Orthorhombic NaVSiO4 from first principles

The starting structure is Materials Project mp-754456.

Method
VASP relaxed the atoms and the lattice in PBE+U, with PBE PAW potentials (O, Na_pv, Si, V_pv), a 520 eV cutoff, Gaussian smearing of 0.05 eV, U = 3.25 eV on V d and 4×4×3 k-points along the computed cell's own vectors. r2SCAN was run once at that geometry, with no U, from the same starting spins. The spins are collinear and spin–orbit coupling is left out, so no moment has an orbital part. An atom's moment is the part within a sphere round it, so the atoms' moments needn't add up to the cell's. In a test, such moments on V to Ni lay typically 0.2 to 0.4 μB from measured ordered moments. In a test, a search of spin orders like the one below ended with antiparallel spins for three in four known antiferromagnets, and with parallel ones for seven in eight ferromagnets.

Computing times, on virtual CPUs of a shared Intel Xeon server
Method | k-points | Work | Runs | Total CPU time
PBE+U (VASP) | 4×4×3 | 1 cell of 28 atoms, relaxed | 8 | 3 h
r2SCAN (VASP) | 4×4×3 | 1 cell of 28 atoms, fixed geometry | 1 | 50 min
A total includes any relaxation, mostly from another method's geometry, and further runs for band edges, spin states, other properties or references, whose cells and meshes can differ.

The PBE+U formation energy is against the pure elements, each relaxed by the same method but with no U on V. It includes the fitted corrections of Wang et al. (2021) that the Materials Project uses: −0.687 eV for each O and −1.700 eV for each V. In a test on known compounds, such values lay typically 0.05 eV per atom from measured enthalpies, and over 0.18 in one case of ten. It doesn't show whether the crystal is stable against other compounds.

Structure
The crystal is orthorhombic (Cmcm). Its 28-atom cell in JSON:
{"lattice_angstrom": [[5.4346, 0.0, 0.0], [0.0, 0.0, 6.6986], [0.0, -8.5584, 0.0]], "species": ["O", "O", "O", "O", "O", "O", "O", "O", "O", "O", "O", "O", "O", "O", "O", "O", "Na", "Na", "Na", "Na", "Si", "Si", "Si", "Si", "V", "V", "V", "V"], "fractional": [[0.5, 0.944, 0.2761], [0.5, 0.556, 0.2761], [0.5, 0.444, 0.7239], [0.5, 0.056, 0.7239], [0.7488, 0.75, 0.0463], [0.7488, 0.25, 0.9537], [0.2512, 0.75, 0.0463], [0.2512, 0.25, 0.9537], [0.0, 0.944, 0.7761], [0.0, 0.556, 0.7761], [0.0, 0.444, 0.2239], [0.0, 0.056, 0.2239], [0.2488, 0.75, 0.5463], [0.2488, 0.25, 0.4537], [0.7512, 0.75, 0.5463], [0.7512, 0.25, 0.4537], [0.5, 0.25, 0.1825], [0.5, 0.75, 0.8175], [0.0, 0.25, 0.6825], [0.0, 0.75, 0.3175], [0.5, 0.75, 0.1621], [0.5, 0.25, 0.8379], [0.0, 0.75, 0.6621], [0.0, 0.25, 0.3379], [0.0, 0.5, 0.0], [0.0, 0.0, 0.0], [0.5, 0.5, 0.5], [0.5, 0.0, 0.5]]}

Spin moments in μB, in the same order of atoms:
PBE+U: −0.02 0.02 0.02 −0.02 0.00 0.00 0.00 0.00 0.02 −0.02 −0.02 0.02 0.00 0.00 0.00 0.00 0.00 0.00 0.00 0.00 0.00 0.00 0.00 0.00 1.90 −1.90 −1.90 1.90
r2SCAN: −0.02 0.02 0.02 −0.02 0.00 0.00 0.00 0.00 0.02 −0.02 −0.02 0.02 0.00 0.00 0.00 0.00 0.00 0.00 0.00 0.00 0.00 0.00 0.00 0.00 1.86 −1.86 −1.86 1.86

Results
Net spin moment of the 28-atom cell: PBE+U gives 0.00 μB, r2SCAN gives 0.00 μB
Formation energy: PBE+U gives −2.739 eV/atom
Volume: PBE+U gives 11.13 Å³ per atom

In PBE+U the state given has antiparallel spins that cancel, and a gap at the computed k-points. Its spins started with sizes of 3 μB on V. The cell was doubled to hold this order. The crystal was first relaxed from a start with parallel spins, and two other patterns of signs were then tried at that geometry. The lower lay 7 meV per atom of V below the first state, so it was relaxed in its turn and is the one given. The first had parallel spins, with a net moment of 8.00 μB for this cell. So small a difference leaves the true order open. The relaxation kept the symmetry of the atoms and their starting spins. Any distortions of under 0.02 Å were then averaged out.